Relaxed structures: In3GaSe4

In In3GaSe4, one In atom in 12 (site 3 of 3) was replaced by Zn, Ge or Pb. All runs used one cell of 32 atoms, in which the atoms and the lattice relaxed.

In3GaSe4 (Cm), relaxed in r2SCAN+D3(BJ):
{"group": "Cm", "cell": {"a": 7.926, "b": 33.469, "c": 3.952, "beta": 119.91}, "sites": [["Ga", "4b", 0.1561, 0.4629, 0.6561], ["In", "4b", 0.1693, 0.0409, 0.6693], ["In", "4b", 0.3363, 0.2911, 0.336], ["In", "4b", 0.3368, 0.2079, 0.3369], ["Se", "4b", 0.1675, 0.1695, 0.6676], ["Se", "4b", 0.1712, 0.3302, 0.6711], ["Se", "4b", 0.3108, 0.4295, 0.3109], ["Se", "4b", 0.352, 0.077, 0.3521]]}

In3GaSe4 (started in Cm), relaxed in rVV10 (doubtful: it relaxed to a cell whose proportions differ from the given one's by over 8%):
{"group": "Imm2", "cell": {"a": 4.048, "b": 33.264, "c": 7.035}, "sites": [["Ga", "4d", 0, 0.0381, 0.3423], ["In", "4d", 0, 0.2068, 0.663], ["In", "4d", 0, 0.292, 0.6637], ["In", "4d", 0, 0.458, 0.3325], ["Se", "4d", 0, 0.0784, 0.6485], ["Se", "4d", 0, 0.168, 0.3283], ["Se", "4d", 0, 0.3323, 0.3325], ["Se", "4d", 0, 0.4272, 0.6893]]}

Zn substituting for In (site 3 of 3) in In3GaSe4 (Cm), 1 in 12, relaxed in r2SCAN+D3(BJ):
32
Lattice="-7.9025 -0.0016 0.0003 3.951 -0.0027 6.8653 1.9788 16.4051 3.4246" pbc="T T T"
In -5.926 1.089 1.166
In -1.974 1.37 1.177
In -3.953 6.802 2.297
In -0.002 6.811 2.298
In -3.949 9.589 2.289
In 0.001 9.6 2.289
Se -4.003 2.485 2.401
Se 0.053 2.486 2.402
Ga -3.941 1.24 4.526
Ga -0.007 1.24 4.526
Se -3.948 5.528 4.592
Se -0.006 5.529 4.59
Se -3.953 10.903 4.567
Se 0.004 10.913 4.569
Zn -3.946 14.884 4.581
In 0.005 15.039 4.598
Se -1.974 2.303 5.626
Se 1.977 2.349 5.583
In -1.977 6.845 5.729
In 1.973 6.833 5.725
In -1.973 9.632 5.727
In 1.976 9.624 5.731
Se -2.036 13.957 5.81
Se 2.047 13.959 5.81
Ga -1.963 15.165 7.949
Ga 1.973 15.166 7.949
Se -1.98 5.521 8.002
Se 1.976 5.516 8.004
Se -1.971 10.905 8.023
Se 1.973 10.907 8.022
Se 3.957 14.074 9.004
Se 0.005 14.148 9.081

Zn substituting for In (site 3 of 3) in In3GaSe4 (Cm), 1 in 12, relaxed in rVV10 (doubtful: it relaxed to a cell whose proportions differ from the given one's by over 8%):
32
Lattice="-8.0801 -0.0027 0.0004 4.0397 -0.0022 7.0176 2.0256 16.4263 3.5005" pbc="T T T"
In -6.059 1.093 1.183
In -2.019 1.405 1.196
Se -2.018 5.485 1.17
In -4.043 6.794 2.349
In 0.002 6.803 2.349
In -4.038 9.628 2.345
In 0.002 9.639 2.345
Se -4.094 2.533 2.448
Se 0.056 2.535 2.449
Ga -4.024 1.273 4.628
Ga -0.013 1.274 4.628
Se -4.037 5.489 4.693
Se -0.005 5.491 4.69
Se -4.04 10.956 4.675
Se 0.004 10.967 4.678
Zn -4.033 14.868 4.674
In 0.008 15.041 4.693
Se 2.021 2.412 5.704
Se -2.019 2.37 5.751
In -2.02 6.822 5.859
In 2.018 6.813 5.856
In -2.016 9.657 5.86
In 2.021 9.651 5.86
Se -2.078 13.933 5.934
Se 2.093 13.934 5.935
Ga -2.002 15.166 8.129
Ga 2.017 15.168 8.129
Se -2.022 5.481 8.184
Se -2.015 10.962 8.204
Se 2.018 10.96 8.202
Se 4.048 14.041 9.202
Se 0.008 14.101 9.279

Ge substituting for In (site 3 of 3) in In3GaSe4 (Cm), 1 in 12, spin-polarized, relaxed in r2SCAN+D3(BJ):
32
Lattice="-7.8704 -0.0012 0.0105 3.9261 0.0092 6.8941 1.9655 16.6453 3.4674" pbc="T T T"
In -5.898 1.171 1.231
In -1.966 1.39 1.193
In -3.937 6.927 2.331
In 0.001 6.927 2.33
In -3.937 9.709 2.323
In -0.001 9.709 2.323
Se 0.04 2.525 2.448
Se -3.969 2.528 2.454
Ga -3.946 1.259 4.575
Ga 0.02 1.265 4.573
Se -0.009 5.649 4.628
Se -3.938 5.652 4.631
Se -3.946 11.032 4.6
Se -0.007 11.036 4.601
Ge -3.982 15.102 4.569
In -0.017 15.304 4.621
Se 1.974 2.41 5.632
Se -1.965 2.299 5.683
In -1.973 6.965 5.776
In 1.962 6.957 5.77
In -1.976 9.747 5.774
In 1.961 9.742 5.77
Se -2.057 14.164 5.886
Se 1.994 14.153 5.922
Ga -1.996 15.446 8.006
Ga 1.998 15.456 8.014
Se -1.979 5.647 8.055
Se 1.958 5.646 8.054
Se -1.98 11.025 8.072
Se 1.958 11.022 8.067
Se 0.011 14.313 8.966
Se 3.939 14.278 9.075

Ge substituting for In (site 3 of 3) in In3GaSe4 (Cm), 1 in 12, spin-polarized, relaxed in rVV10 (doubtful: it relaxed to a cell whose proportions differ from the given one's by over 8%):
32
Lattice="-8.063 -0.0005 0.0104 4.0225 0.0056 7.0418 2.0124 16.5964 3.5338" pbc="T T T"
In -6.041 1.234 1.236
In -2.012 1.42 1.21
In -4.034 6.87 2.375
In 0.005 6.867 2.375
In -4.036 9.704 2.365
In -0.001 9.701 2.368
Se -4.057 2.58 2.505
Se 0.035 2.576 2.501
Ga -4.036 1.285 4.675
Ga 0.021 1.292 4.676
Se -4.035 5.577 4.73
Se -0.007 5.572 4.729
Se -4.042 11.046 4.695
Se -0.007 11.056 4.695
Ge -4.094 15.047 4.664
In -0.024 15.229 4.702
Se 2.026 2.462 5.748
Se -2.01 2.375 5.785
In -2.02 6.91 5.896
In 2.011 6.905 5.89
In -2.023 9.744 5.895
In 2.007 9.74 5.891
Se 2.027 14.047 6.04
Se -2.113 14.062 5.99
Se -2.025 5.562 8.222
Se 2.008 5.565 8.222
Se -2.031 11.044 8.246
Se 2.007 11.038 8.243
Ga -2.048 15.368 8.177
Ga 2.05 15.381 8.191
Se 0.014 14.201 9.181
Se 4.036 14.164 9.257

Pb substituting for In (site 3 of 3) in In3GaSe4 (Cm), 1 in 12, spin-polarized, relaxed in r2SCAN+D3(BJ):
32
Lattice="-7.9285 0.0068 -0.0149 3.9772 0.0041 6.9518 1.9749 16.7117 3.4936" pbc="T T T"
In -1.995 1.378 1.2
In -5.979 1.489 1.2
In -3.969 9.736 2.348
In -0.012 6.937 2.367
In -3.971 6.951 2.356
In -0.009 9.719 2.36
Se -3.948 2.61 2.483
Se -0.057 2.623 2.5
Pb -3.867 15.257 4.513
Ga -3.975 1.26 4.562
Ga -0.009 1.254 4.569
Se 0.003 11.042 4.645
Se -3.957 11.051 4.638
Se -3.968 5.694 4.673
Se 0.001 5.687 4.687
In 0.026 15.34 4.678
Se -1.992 2.377 5.616
Se 1.973 2.349 5.662
In -1.984 6.988 5.824
In 1.982 6.991 5.834
In -1.98 9.774 5.827
In 1.985 9.777 5.835
Se 1.988 14.128 5.95
Se -1.871 14.084 6.016
Ga -1.993 15.497 8.013
Ga 1.986 15.487 7.998
Se -1.976 5.685 8.121
Se 1.984 5.679 8.125
Se -1.981 11.024 8.147
Se 1.997 11.029 8.154
Se -0.011 14.271 8.857
Se 3.955 14.391 9.133

Pb substituting for In (site 3 of 3) in In3GaSe4 (Cm), 1 in 12, spin-polarized, relaxed in rVV10 (doubtful: it relaxed to a cell whose proportions differ from the given one's by over 8%):
32
Lattice="-8.1195 0.0037 -0.013 4.071 0.0004 7.1028 2.0279 16.6393 3.5571" pbc="T T T"
In -2.044 1.399 1.207
In -6.117 1.562 1.199
Se -6.094 5.589 1.188
Se -2.039 5.583 1.191
In -4.064 6.88 2.402
In -0.011 6.867 2.412
In -4.059 9.718 2.393
In -0.007 9.7 2.405
Se -4.031 2.648 2.541
Se -0.066 2.66 2.55
Pb -3.951 15.184 4.617
Ga -4.08 1.278 4.673
Ga -0.008 1.271 4.675
Se -4.051 11.054 4.736
Se 0.004 11.05 4.739
In 0.034 15.235 4.749
Se -4.065 5.604 4.774
Se 0.006 5.597 4.786
Se -2.045 2.444 5.711
Se 2.015 2.412 5.779
In -2.03 6.918 5.944
In -2.024 9.756 5.949
In 2.03 6.929 5.956
In 2.034 9.766 5.959
Se -1.906 13.967 6.134
Se 2.041 14.01 6.059
Ga -2.043 15.393 8.197
Ga 2.039 15.379 8.175
Se -2.029 11.023 8.325
Se 2.048 11.038 8.333
Se -0.012 14.141 9.074
Se 4.054 14.239 9.313
